Relaxed structures: Hf2ZrTiO8

Biaxial strain was applied to Hf2ZrTiO8 in the (001) plane. Positive strain is tensile. The atoms and the rest of the lattice relaxed, so that the only stress is the imposed one.

Hf2ZrTiO8 (P-42m), -1.5% biaxial strain in the (001) plane, relaxed in PBE (VASP):
{"group": "P-42m", "cell": {"a": 5.003, "c": 5.158}, "sites": [["Hf", "2e", 0, 0.5, 0], ["O", "4n", 0.2122, 0.2122, 0.7996], ["O", "4n", 0.2825, 0.2825, 0.2954], ["Ti", "1b", 0.5, 0.5, 0.5], ["Zr", "1c", 0, 0, 0.5]]}

Hf2ZrTiO8 (P-42m), -3% biaxial strain in the (001) plane, relaxed in PBE (VASP):
{"group": "P-42m", "cell": {"a": 4.926, "c": 5.236}, "sites": [["Hf", "2e", 0, 0.5, 0], ["O", "4n", 0.2168, 0.2168, 0.8031], ["O", "4n", 0.278, 0.278, 0.3026], ["Ti", "1b", 0.5, 0.5, 0.5], ["Zr", "1c", 0, 0, 0.5]]}

Hf2ZrTiO8 (P-42m), -4.5% biaxial strain in the (001) plane, relaxed in PBE (VASP):
{"group": "P-42m", "cell": {"a": 4.85, "c": 5.317}, "sites": [["Hf", "2e", 0, 0.5, 0], ["O", "4n", 0.2205, 0.2205, 0.8054], ["O", "4n", 0.2749, 0.2749, 0.3074], ["Ti", "1b", 0.5, 0.5, 0.5], ["Zr", "1c", 0, 0, 0.5]]}

Hf2ZrTiO8 (P-42m), -4.5% biaxial strain in the (001) plane, other dimensions held, relaxed in PBE (VASP):
{"group": "P-42m", "cell": {"a": 4.85, "c": 5.092}, "sites": [["Hf", "2e", 0, 0.5, 0], ["O", "4n", 0.2168, 0.2168, 0.793], ["O", "4n", 0.2803, 0.2803, 0.2908], ["Ti", "1b", 0.5, 0.5, 0.5], ["Zr", "1c", 0, 0, 0.5]]}
